Orthorhombic GaAl3Sb3As from first principles

This crystal was modelled from GaAl3As4 (Pmm2; itself made from AlAs by substitution) by replacing 75% of the As by Sb in an ordered pattern.

The geometry is from r2SCAN (500 eV cutoff) under symmetry constraints. Values from the hybrid HSE06 and PBEsol follow a separate relaxation.

Computing times, on virtual CPUs of a shared AMD EPYC server
Method | k-points | One run
r2SCAN | 6×3×4 | 45 s on 1 CPU
PBEsol | 6×3×4 | 26 s on 1 CPU
r2SCAN+D4 | 6×3×4 | 31 s on 1 CPU
HSE06 | 4×2×3 | 63 s on 1 CPU
One run is the wall time to compute the 8-atom cell from scratch, at fixed geometry with those k-points, plus any analysis of its bands, orbitals and charges, which differs between methods. Semilocal runs correct the energies, forces and stresses of HSE06 for a coarse k-mesh, and a single run's time leaves them out.

Spin-orbit coupling is left out of the properties listed below, though the crystal holds Sb. The HSE06 k-mesh is coarse, which can put its gap about 0.05 eV off.

The crystal is orthorhombic (Pmm2). Its primitive cell in JSON:
{"lattice_angstrom": [[4.2828, 0.0, 0.0], [0.0, 8.5674, 0.0], [0.0, 0.0, 6.0283]], "species": ["Al", "Al", "Al", "Ga", "As", "Sb", "Sb", "Sb"], "fractional": [[0.5, 0.7656, 0.4905], [0.0, 0.5, 0.9932], [0.5, 0.2344, 0.4905], [0.0, 0.0, 0.023], [0.5, 0.0, 0.2492], [0.0, 0.7581, 0.7504], [0.5, 0.5, 0.2528], [0.0, 0.2419, 0.7504]]}

Property | Method and value
Band gap (eV) | r2SCAN gives 0.87, HSE06 gives 1.21, PBEsol gives 0.51
Formation energy (eV/atom) | r2SCAN gives −0.309, HSE06 gives −0.327, PBEsol gives −0.163
Volume per atom (Å³) | r2SCAN gives 27.65, HSE06 gives 27.62, PBEsol gives 27.41
Bulk modulus (GPa) | HSE06 gives 59, PBEsol gives 57

In r2SCAN the gap is nearly direct; the valence edge is mainly Sb p.

At 0 K, r2SCAN finds no imaginary vibration at the zone centre. Its r2SCAN energy of mixing from GaAl3As4 and GaAl3Sb4 in the Pmm2 structure is +30 meV/atom.